Relaxed structures: AgInSeS

Biaxial strain was applied to AgInSeS in the (010) plane. Positive strain is tensile. Indices refer to the conventional cell of the ordered crystal (I212121). The atoms and the rest of the lattice relaxed, so that the only stress is the imposed one.

AgInSeS (I212121), -1% biaxial strain in the (010) plane, relaxed in PBE (VASP):
{"group": "I2_12_12_1", "cell": {"a": 5.931, "b": 6.189, "c": 11.684}, "sites": [["Ag", "4c", 0, 0.25, 0.6079], ["In", "4c", 0, 0.25, 0.1242], ["S", "4b", 0.25, 0.4824, 0], ["Se", "4a", 0.2432, 0, 0.75]]}

AgInSeS (I212121), +1% biaxial strain in the (010) plane, relaxed in PBE (VASP):
{"group": "I2_12_12_1", "cell": {"a": 6.021, "b": 6.051, "c": 11.92}, "sites": [["Ag", "4c", 0, 0.25, 0.6392], ["In", "4c", 0, 0.25, 0.1274], ["S", "4a", 0.2348, 0.5, 0.25], ["Se", "4b", 0.25, 0.0032, 0.5]]}

AgInSeS (I212121), +2% biaxial strain in the (010) plane, relaxed in PBE (VASP):
{"group": "I2_12_12_1", "cell": {"a": 5.936, "b": 6.111, "c": 12.038}, "sites": [["Ag", "4c", 0, 0.25, 0.638], ["In", "4c", 0, 0.25, 0.1281], ["S", "4a", 0.2359, 0.5, 0.25], ["Se", "4b", 0.25, 0.0016, 0.5]]}

AgInSeS (I212121), +2% biaxial strain in the (010) plane, other dimensions held, relaxed in PBE (VASP):
{"group": "I2_12_12_1", "cell": {"a": 6.105, "b": 6.111, "c": 12.038}, "sites": [["Ag", "4c", 0, 0.25, 0.6382], ["In", "4c", 0, 0.25, 0.1278], ["S", "4a", 0.2335, 0.5, 0.25], ["Se", "4b", 0.25, 0.0005, 0.5]]}
